Computed properties of KLaCrO4 (I4mm)

This crystal was built from KLaMoO4 (I4mm; itself made from Sr2RuO4 by substitution) by replacing Mo by Cr.

The geometry is from PBE (VASP, 520 eV cutoff) under symmetry constraints. Values from the machine-learned potential MACE-MPA-0 follow a separate relaxation.

Computing times, on virtual CPUs of a shared server
Method | k-points | One run
PBE (VASP) | 9×9×9 | 2.4 min on 4 CPUs
MACE-MPA-0 | n/a | under 1 s on 1 CPU
One run is the wall time to compute the 7-atom cell from scratch, at fixed geometry with those k-points, plus any analysis of its bands, orbitals and charges, which differs between methods.

The density of states is a broadened average over interpolated bands, and can be 20% or more from the value at the Fermi level itself. PBE often misses the gap of magnetic compounds like this one. Bulk KLaCrO4 was computed with parallel spins. At its relaxed geometry under PBE, one antiparallel start ends within 15 meV per magnetic atom, so the true order is left open.

data_KLaCrO4
_symmetry_space_group_name_H-M 'I4mm'
_symmetry_Int_Tables_number 107
_cell_length_a 3.844
_cell_length_b 3.844
_cell_length_c 12.614
_cell_angle_alpha 90
_cell_angle_beta 90
_cell_angle_gamma 90
loop_
_atom_site_label
_atom_site_fract_x
_atom_site_fract_y
_atom_site_fract_z
O1 0 0 0.1561
O2 0 0 0.8461
O3 0 0.5 0.4904
K1 0 0 0.647
Cr1 0 0 0.0108
La1 0 0 0.3592

Formation energy (eV/atom): PBE gives −2.376
Spin moment per atom (μB): PBE gives 0.29
Volume per atom (Å³): PBE gives 13.31, MACE-MPA-0 gives 13.51
Bulk modulus (GPa): MACE-MPA-0 gives 95
Density of states at E_F (states/eV per atom): PBE gives 0.70

It has no band gap in PBE, and the states at the Fermi level are mainly Cr d and O p.

At 0 K, MACE-MPA-0 finds it unstable, with imaginary vibration in a supercell of 56 atoms (down to 81i cm⁻¹).